Computed properties of Cu2SiTe3 (Cm)

Cu2SiTe3 was derived from Cu2SiTe3 (Cc) by rearranging the Si and Cu atoms into a pattern of space group Cm.

How was it computed?
VASP relaxed the cell in r2SCAN, with PBE PAW potentials (Si, Cu, Te), a 500 eV cutoff, Gaussian smearing of 0.1 eV. A copy was also relaxed with PBEsol (GPAW) and the machine-learned potential PET-MAD-S 1.6.

Computing times, on virtual CPUs of a shared Intel Xeon server
Method | k-points | One run
r2SCAN (VASP) | 5×5×5 | not given
r2SCAN (GPAW) | 5×5×5 | 6.8 min on 8 CPUs
PBEsol (GPAW) | 5×5×5 | 2.8 min on 8 CPUs
HSE06 (VASP) | 3×3×3 | not given
PET-MAD-S 1.6 | n/a | 1.7 s on 1 CPU
One run is the wall time to compute the 12-atom cell from scratch, at fixed geometry with those k-points, plus any analysis of its bands, orbitals and charges, which differs between methods.

The density of states is a broadened average over interpolated bands, and can be 20% or more from the value at the Fermi level itself.

Where are the atoms?
The crystal is monoclinic (Cm). Its primitive cell in fractional coordinates:
a, b, c = 7.29, 7.29, 7.222 Å; α, β, γ = 99.74°, 99.74°, 119.55°
Si 0.5724 0.3999 0
Si 0.9039 0.0684 0
Cu 0.3934 0.557 0.464
Cu 0.061 0.8894 0.464
Cu 0.7173 0.2133 0.4673
Cu 0.2371 0.733 0.9954
Te 0.5182 0.6799 0.8457
Te 0.6953 0.5216 0.3681
Te 0.3568 0.8528 0.3651
Te 0.8594 0.3553 0.8475
Te 0.1839 0.0142 0.8457
Te 0.0256 0.1913 0.3681

What does the calculation predict?
Property | r2SCAN | PBEsol | PET-MAD-S 1.6
Formation energy (eV/atom) | −0.043 | 0.009 | −0.054
Volume per atom (Å³) | 26.21 | 25.60 | 26.24
Bulk modulus (GPa) | n/a | n/a | 55
Density of states within 0.4 eV of E_F (states/eV per atom) | 0.31 | 0.34 | n/a

It has no band gap in r2SCAN, and the states at the Fermi level are mainly Te p and Cu d.

What is known of its stability?
At 0 K, PET-MAD-S 1.6 finds no imaginary vibration at the zone centre. In r2SCAN another ordering, of space group Cc, lies 73 meV/atom lower.